Relaxed structures: SrCaHf2O6

In SrCaHf2O6 at 3 GPa, every Sr atom was replaced by Ba or Pb. Each began in the structure of SrCaHf2O6, and the atoms and the lattice relaxed at 3 GPa within its symmetry.

SrCaHf2O6 (P4/mmm), at 3 GPa, relaxed in PBE (GPAW):
{"group": "P4/mmm", "cell": {"a": 5.818, "c": 4.114}, "sites": [["Ca", "1d", 0.5, 0.5, 0.5], ["Hf", "2f", 0, 0.5, 0], ["O", "2e", 0, 0.5, 0.5], ["O", "4j", 0.2515, 0.2515, 0], ["Sr", "1b", 0, 0, 0.5]]}

PbCaHf2O6 (P4/mmm), at 3 GPa, relaxed in PBE (GPAW):
{"group": "P4/mmm", "cell": {"a": 5.827, "c": 4.119}, "sites": [["Ca", "1d", 0.5, 0.5, 0.5], ["Hf", "2f", 0, 0.5, 0], ["O", "2e", 0, 0.5, 0.5], ["O", "4j", 0.2555, 0.2555, 0], ["Pb", "1b", 0, 0, 0.5]]}
